Computed properties of MnFeAl2 (I-4m2)

The starting structure is a calculated one from the Alexandria database (agm003168760).

PBEsol: plane-wave DFT (our DFT code), gave the structure
HSE06: hybrid DFT (our DFT code), at the PBEsol geometry
MACE-MPA-0: machine-learned potential, relaxed for itself
r2SCAN: meta-GGA DFT (VASP), at the PBEsol geometry

Computing times, on virtual CPUs of a shared AMD EPYC server
Method | k-points | One run
PBEsol (our DFT code) | 12×12×12 | 59 s on 1 CPU
r2SCAN (VASP) | 12×12×12 | not given
TASK (VASP) | 12×12×12 | not given
HSE06 (our DFT code) | 11×11×11 | 55 s on 8 CPUs
HISS (our DFT code) | 11×11×11 | 59 s on 8 CPUs
MACE-MPA-0 | n/a | under 1 s on 1 CPU
PBEsol+DMFT (w2dynamics) | 10×10×10 | not given
One run is the wall time to compute the 4-atom cell from scratch, at fixed geometry with those k-points, plus any analysis of its bands, orbitals and charges, which differs between methods. DMFT's k-points and times are for primitive cells, which can have fewer atoms, and one run covers its bands and all the iterations of its loop.

The formation energy's elemental references include antiferromagnetic fcc Mn. The Fermi velocity is from interpolated bands, which at times puts it 10 to 20% too low. HSE06 tends to make a metal's bands too wide and its moments too large, so a GGA is often nearer to measurement. The density of states is a broadened average over interpolated bands, and can be 20% or more from the value at the Fermi level itself. Bulk MnFeAl2 was computed with parallel spins. At its relaxed geometry under PBEsol, one antiparallel start ends about 45 meV per magnetic atom higher, and no other order was tried.

The crystal is tetragonal, I-4m2 (No. 119), with a = 3.592 Å, c = 7.870 Å. Its sites are Al 2b (0, 0, 1/2), 2c (0, 1/2, 1/4); Mn 2a (0, 0, 0); Fe 2d (1/2, 0, 1/4).

Formation energy (eV/atom): PBEsol gives −0.211, MACE-MPA-0 gives −0.239
Spin moment per atom (μB): PBEsol gives 1.13, HSE06 gives 1.41, r2SCAN gives 1.29
Volume per atom (Å³): PBEsol gives 12.69, MACE-MPA-0 gives 13.05
Density of states at E_F (states/eV per atom): PBEsol gives 0.74, HSE06 gives 0.35, r2SCAN gives 0.52
Highest phonon at Γ (cm⁻¹): PBEsol gives 389, MACE-MPA-0 gives 304
Mean Fermi velocity (10⁵ m/s): PBEsol gives 3.1, r2SCAN gives 4.3

It has no band gap in PBEsol, and the states at the Fermi level are mainly Fe d and Mn d. It has none in HSE06 or HISS either. Dynamical mean-field theory (PBEsol+DMFT in w2dynamics; U = 6.6 eV and J = 0.82 eV on Fe d; U = 6 eV and J = 0.76 eV on Mn d) describes the paramagnet at 600 K. Such results depend on U and J. The paramagnet is a bad metal, in which d electrons of Mn scatter too strongly to form quasiparticles, so it has no mass enhancement. It has unscreened d moments of up to 2.5 μB.

A sample of this composition has been made, with a cell that fits Pm-3m (Khorwal et al., 2024).

At 0 K, PBEsol finds it unstable against strain.